Relaxed structures: La5TlSe4

In La5TlSe4, a fraction x of the Se atoms was replaced by S. Every composition used one cell of 10 atoms with 4 of these sites, and the atoms and the lattice relaxed.

La5TlSe4 (I4/m), relaxed in SOGGA (VASP):
{"group": "I4/m", "cell": {"a": 9.637, "c": 6.076}, "sites": [["La", "2a", 0, 0, 0], ["La", "8h", 0.1026, 0.6901, 0.5], ["Se", "8h", 0.1037, 0.7009, 0], ["Tl", "2b", 0, 0, 0.5]]}

La5TlSe3S (Cm), relaxed in PBEsol (VASP):
{"group": "Cm", "cell": {"a": 13.581, "b": 6.064, "c": 9.608, "beta": 134.95}, "sites": [["La", "2a", 0.1044, 0.5, 0.7888], ["La", "2a", 0.1908, 0, 0.5882], ["La", "2a", 0.3076, 0.5, 0.4172], ["La", "2a", 0.4035, 0, 0.2141], ["La", "2a", 0.4939, 0.5, 0.992], ["S", "2a", 0.1999, 0.5, 0.5964], ["Se", "2a", 0.1056, 0, 0.8071], ["Se", "2a", 0.2972, 0, 0.3998], ["Se", "2a", 0.3957, 0.5, 0.1976], ["Tl", "2a", 0.0014, 0.5, 0.9987]]}

La5TlSe3S (Cm), relaxed in SOGGA (VASP):
{"group": "Cm", "cell": {"a": 13.52, "b": 6.038, "c": 9.567, "beta": 134.95}, "sites": [["La", "2a", 0.1043, 0.5, 0.788], ["La", "2a", 0.1902, 0, 0.5876], ["La", "2a", 0.3083, 0.5, 0.418], ["La", "2a", 0.4036, 0, 0.2147], ["La", "2a", 0.4938, 0.5, 0.992], ["S", "2a", 0.2001, 0.5, 0.5964], ["Se", "2a", 0.1059, 0, 0.8077], ["Se", "2a", 0.2968, 0, 0.3995], ["Se", "2a", 0.3954, 0.5, 0.1971], ["Tl", "2a", 0.0015, 0.5, 0.9988]]}

La5TlSe2S2 (Cm), relaxed in PBEsol (VASP):
{"group": "Cm", "cell": {"a": 13.476, "b": 6.025, "c": 9.534, "beta": 134.9}, "sites": [["La", "2a", 0.0079, 0, 0.0117], ["La", "2a", 0.0967, 0.5, 0.4071], ["La", "2a", 0.191, 0, 0.7944], ["La", "2a", 0.3153, 0.5, 0.2109], ["La", "2a", 0.3887, 0, 0.5754], ["S", "2a", 0.1038, 0, 0.4059], ["S", "2a", 0.2996, 0, 0.1944], ["Se", "2a", 0.2005, 0.5, 0.8038], ["Se", "2a", 0.3952, 0.5, 0.5989], ["Tl", "2a", 0.0013, 0.5, 0.9975]]}

La5TlSe2S2 (Cm), relaxed in SOGGA (VASP):
{"group": "Cm", "cell": {"a": 13.418, "b": 5.999, "c": 9.493, "beta": 134.9}, "sites": [["La", "2a", 0.0079, 0, 0.0119], ["La", "2a", 0.0968, 0.5, 0.4077], ["La", "2a", 0.1904, 0, 0.7939], ["La", "2a", 0.3159, 0.5, 0.2115], ["La", "2a", 0.3886, 0, 0.5745], ["S", "2a", 0.1041, 0, 0.4061], ["S", "2a", 0.2994, 0, 0.1939], ["Se", "2a", 0.2006, 0.5, 0.8042], ["Se", "2a", 0.395, 0.5, 0.5991], ["Tl", "2a", 0.0013, 0.5, 0.9972]]}

La5TlSeS3 (Cm), relaxed in PBEsol (VASP):
{"group": "Cm", "cell": {"a": 13.375, "b": 5.984, "c": 9.472, "beta": 134.91}, "sites": [["La", "2a", 0.1112, 0.5, 0.4244], ["La", "2a", 0.1834, 0, 0.7823], ["La", "2a", 0.3148, 0.5, 0.2092], ["La", "2a", 0.3965, 0, 0.5876], ["La", "2a", 0.4944, 0.5, 0.9966], ["S", "2a", 0.1049, 0, 0.4027], ["S", "2a", 0.1984, 0.5, 0.8039], ["S", "2a", 0.3966, 0.5, 0.5963], ["Se", "2a", 0.2987, 0, 0.1932], ["Tl", "2a", 0.0012, 0.5, 0.0037]]}

La5TlSeS3 (Cm), relaxed in SOGGA (VASP):
{"group": "Cm", "cell": {"a": 13.315, "b": 5.958, "c": 9.429, "beta": 134.89}, "sites": [["La", "2a", 0.1113, 0.5, 0.4252], ["La", "2a", 0.1828, 0, 0.7818], ["La", "2a", 0.3155, 0.5, 0.2097], ["La", "2a", 0.3964, 0, 0.5869], ["La", "2a", 0.4943, 0.5, 0.9964], ["S", "2a", 0.1051, 0, 0.4026], ["S", "2a", 0.1985, 0.5, 0.8044], ["S", "2a", 0.3964, 0.5, 0.5963], ["Se", "2a", 0.2984, 0, 0.1927], ["Tl", "2a", 0.0013, 0.5, 0.0039]]}

La5TlS4 (I4/m), relaxed in PBEsol (VASP):
{"group": "I4/m", "cell": {"a": 9.404, "c": 5.939}, "sites": [["La", "2a", 0, 0, 0], ["La", "8h", 0.1058, 0.6854, 0.5], ["S", "8h", 0.1052, 0.7002, 0], ["Tl", "2b", 0, 0, 0.5]]}

La5TlS4 (I4/m), relaxed in SOGGA (VASP):
{"group": "I4/m", "cell": {"a": 9.364, "c": 5.914}, "sites": [["La", "2a", 0, 0, 0], ["La", "8h", 0.1059, 0.6848, 0.5], ["S", "8h", 0.1055, 0.7005, 0], ["Tl", "2b", 0, 0, 0.5]]}
